Relaxed structures: HfSe2

In HfSe2, one Hf atom in 9 was replaced by Zr, Nb or Sn. All runs used one cell of 27 atoms, in which the atoms and the lattice relaxed.

Sn substituting for Hf in HfSe2 (P-3m1), 1 in 9, relaxed in PBE+D3(BJ) (GPAW):
{"group": "R-3m", "cell": {"a": 11.212, "c": 18.215}, "sites": [["Hf", "6c", 0, 0, 0.3347], ["Hf", "18f", 0, 0.3357, 0], ["Se", "18h", 0.1053, 0.5527, 0.5793], ["Se", "18h", 0.1105, 0.2209, 0.2463], ["Se", "18h", 0.1109, 0.5554, 0.2462], ["Sn", "3a", 0, 0, 0]]}
